Computed properties of BiTaTe4 (P-6m2)

BiTaTe4 was built from BiTaS4 (P-6m2; itself made from MoS2 by substitution) by replacing S by Te.

How was it computed?
We optimised the atoms and lattice with plane-wave PBE+D3(BJ) in VASP, keeping the symmetry.

Computing times, on virtual CPUs of a shared server
Method | k-points | One run
PBE+D3(BJ) (VASP) | 11×11×3 | 95 s on 1 CPU
LAK (VASP) | 11×11×3 | 10 min on 1 CPU
One run is the wall time to compute the 6-atom cell from scratch, at fixed geometry with those k-points, plus any analysis of its bands, orbitals and charges, which differs between methods.

The density of states is a broadened average over interpolated bands, and can be 20% or more from the value at the Fermi level itself.

Where are the atoms?
{"space_group": "P-6m2 (No. 187)", "abc_angstrom": [3.692, 3.692, 14.411], "angles": [90, 90, 120], "sites": [["Te", "2i", 0.6667, 0.3333, 0.3738], ["Te", "2h", 0.3333, 0.6667, 0.1593], ["Ta", "1d", 0.3333, 0.6667, 0.5], ["Bi", "1e", 0.6667, 0.3333, 0]]}

What does the calculation predict?
Formation energy (eV/atom): PBE+D3(BJ) gives −0.093
Volume per atom (Å³): PBE+D3(BJ) gives 28.35
Density of states at E_F (states/eV per atom): PBE+D3(BJ) gives 0.86

It has no band gap in PBE+D3(BJ), and the states at the Fermi level are mainly Te p and Ta d.